Relaxed structures: TaNbCr4

Biaxial strain was applied to TaNbCr4 in the (001) plane. Positive strain is tensile. The atoms and the rest of the lattice relaxed, so that the only stress is the imposed one.

TaNbCr4 (F-43m), -2% biaxial strain in the (001) plane, relaxed in PBEsol (VASP):
{"group": "I-4m2", "cell": {"a": 4.753, "c": 7.023}, "sites": [["Cr", "8i", 0, 0.25, 0.375], ["Nb", "2d", 0, 0.5, 0.75], ["Ta", "2a", 0, 0, 0]]}

TaNbCr4 (F-43m), -1% biaxial strain in the (001) plane, relaxed in PBEsol (VASP):
{"group": "I-4m2", "cell": {"a": 4.802, "c": 6.942}, "sites": [["Cr", "8i", 0, 0.25, 0.375], ["Nb", "2d", 0, 0.5, 0.75], ["Ta", "2a", 0, 0, 0]]}

TaNbCr4 (F-43m), +1% biaxial strain in the (001) plane, relaxed in PBEsol (VASP):
{"group": "I-4m2", "cell": {"a": 4.899, "c": 6.773}, "sites": [["Cr", "8i", 0, 0.25, 0.375], ["Nb", "2d", 0, 0.5, 0.75], ["Ta", "2a", 0, 0, 0]]}

TaNbCr4 (F-43m), +2% biaxial strain in the (001) plane, relaxed in PBEsol (VASP):
{"group": "I-4m2", "cell": {"a": 4.947, "c": 6.683}, "sites": [["Cr", "8i", 0, 0.25, 0.625], ["Nb", "2c", 0, 0.5, 0.25], ["Ta", "2a", 0, 0, 0]]}

TaNbCr4 (F-43m), +2% biaxial strain in the (001) plane, other dimensions held, relaxed in PBEsol (VASP):
{"group": "I-4m2", "cell": {"a": 4.947, "c": 6.859}, "sites": [["Cr", "8i", 0, 0.25, 0.625], ["Nb", "2c", 0, 0.5, 0.25], ["Ta", "2a", 0, 0, 0]]}
